Relaxed structures: In3GaP2As2

In In3GaP2As2, every Ga atom was replaced by B or Al. Each began in the structure of In3GaP2As2, and the atoms and the lattice relaxed within its symmetry.

In3GaP2As2 (R3m), relaxed in PBE:
{"group": "R3m", "cell": {"a": 4.216, "c": 41.369}, "sites": [["As", "3a", 0, 0, 0.4341], ["As", "3a", 0, 0, 0.9391], ["Ga", "3a", 0, 0, 0.7486], ["In", "3a", 0, 0, 0.0035], ["In", "3a", 0, 0, 0.2486], ["In", "3a", 0, 0, 0.4988], ["P", "3a", 0, 0, 0.1864], ["P", "3a", 0, 0, 0.6909]]}

In3BP2As2 (R3m), relaxed in r2SCAN:
{"group": "R3m", "cell": {"a": 4.036, "c": 39.992}, "sites": [["As", "3a", 0, 0, 0.4288], ["As", "3a", 0, 0, 0.9419], ["B", "3a", 0, 0, 0.7461], ["In", "3a", 0, 0, 0.0071], ["In", "3a", 0, 0, 0.2484], ["In", "3a", 0, 0, 0.4947], ["P", "3a", 0, 0, 0.1853], ["P", "3a", 0, 0, 0.6976]]}

In3AlP2As2 (R3m), relaxed in PBE:
{"group": "R3m", "cell": {"a": 4.212, "c": 41.276}, "sites": [["Al", "3a", 0, 0, 0.7488], ["As", "3a", 0, 0, 0.4337], ["As", "3a", 0, 0, 0.9391], ["In", "3a", 0, 0, 0.0036], ["In", "3a", 0, 0, 0.2487], ["In", "3a", 0, 0, 0.4986], ["P", "3a", 0, 0, 0.1863], ["P", "3a", 0, 0, 0.6912]]}
